Relaxed structures: Na3PS4

Hydrostatic pressure was applied to Na3PS4. The atoms and the lattice relaxed at each pressure.

Na3PS4 (P-421c), relaxed in LDA (VASP):
{"group": "P-42_1c", "cell": {"a": 6.762, "c": 6.884}, "sites": [["Na", "2a", 0, 0, 0], ["Na", "4d", 0, 0.5, 0.4303], ["P", "2b", 0, 0, 0.5], ["S", "8e", 0.1572, 0.1933, 0.6708]]}

Na3PS4 (P-421c), at 1.5 GPa, relaxed in LDA (VASP):
{"group": "P-42_1c", "cell": {"a": 6.668, "c": 6.778}, "sites": [["Na", "2a", 0, 0, 0], ["Na", "4d", 0, 0.5, 0.4382], ["P", "2b", 0, 0, 0.5], ["S", "8e", 0.1605, 0.1944, 0.6734]]}

Na3PS4 (P-421c), at 3 GPa, relaxed in LDA (VASP):
{"group": "P-42_1c", "cell": {"a": 6.592, "c": 6.686}, "sites": [["Na", "2a", 0, 0, 0], ["Na", "4d", 0, 0.5, 0.4445], ["P", "2b", 0, 0, 0.5], ["S", "8e", 0.1635, 0.1951, 0.6757]]}

Na3PS4 (P-421c), at 6 GPa, relaxed in LDA (VASP):
{"group": "P-42_1c", "cell": {"a": 6.474, "c": 6.541}, "sites": [["Na", "2a", 0, 0, 0], ["Na", "4d", 0, 0.5, 0.4551], ["P", "2b", 0, 0, 0.5], ["S", "8e", 0.1687, 0.1957, 0.6795]]}
